Relaxed structures: YRh4CuGa2

One point defect at a time was put into YRh4CuGa2: Rh-on-Ga antisite (8-fold site); Y vacancy. The perfect cell has 32 atoms. Its lattice was held, and the atoms relaxed.

A neutral Rh-on-Ga antisite (8-fold site) in YRh4CuGa2 (P4/mmm), 32-atom cell, relaxed in r2SCAN:
{"group": "I4/mmm", "cell": {"a": 8.688, "c": 12.463}, "sites": [["Cu", "8h", 0.2484, 0.2484, 0], ["Ga", "2b", 0, 0, 0.5], ["Ga", "4c", 0, 0.5, 0], ["Ga", "8f", 0.25, 0.25, 0.25], ["Rh", "2a", 0, 0, 0], ["Rh", "16n", 0, 0.249, 0.3856], ["Rh", "16n", 0, 0.2545, 0.1138], ["Y", "4d", 0, 0.5, 0.25], ["Y", "4e", 0, 0, 0.2473]]}

A neutral Rh-on-Ga antisite (8-fold site) in YRh4CuGa2 (P4/mmm), 32-atom cell, relaxed in PBEsol:
{"group": "I4/mmm", "cell": {"a": 8.639, "c": 12.393}, "sites": [["Cu", "8h", 0.2483, 0.2483, 0], ["Ga", "2b", 0, 0, 0.5], ["Ga", "4c", 0, 0.5, 0], ["Ga", "8f", 0.25, 0.25, 0.25], ["Rh", "2a", 0, 0, 0], ["Rh", "16n", 0, 0.2493, 0.3854], ["Rh", "16n", 0, 0.2541, 0.114], ["Y", "4d", 0, 0.5, 0.25], ["Y", "4e", 0, 0, 0.2477]]}

A neutral Y vacancy in YRh4CuGa2 (P4/mmm), 32-atom cell, relaxed in r2SCAN:
{"group": "I4/mmm", "cell": {"a": 8.688, "c": 12.463}, "sites": [["Cu", "8f", 0.25, 0.25, 0.25], ["Ga", "4d", 0, 0.5, 0.25], ["Ga", "4e", 0, 0, 0.2459], ["Ga", "8h", 0.241, 0.241, 0], ["Rh", "16n", 0, 0.2411, 0.1297], ["Rh", "16n", 0, 0.2491, 0.3617], ["Y", "2b", 0, 0, 0.5], ["Y", "4c", 0, 0.5, 0]]}

A neutral Y vacancy in YRh4CuGa2 (P4/mmm), 32-atom cell, relaxed in PBEsol:
{"group": "I4/mmm", "cell": {"a": 8.639, "c": 12.393}, "sites": [["Cu", "8f", 0.25, 0.25, 0.25], ["Ga", "4d", 0, 0.5, 0.25], ["Ga", "4e", 0, 0, 0.2464], ["Ga", "8h", 0.2422, 0.2422, 0], ["Rh", "16n", 0, 0.2409, 0.1295], ["Rh", "16n", 0, 0.2492, 0.362], ["Y", "2b", 0, 0, 0.5], ["Y", "4c", 0, 0.5, 0]]}
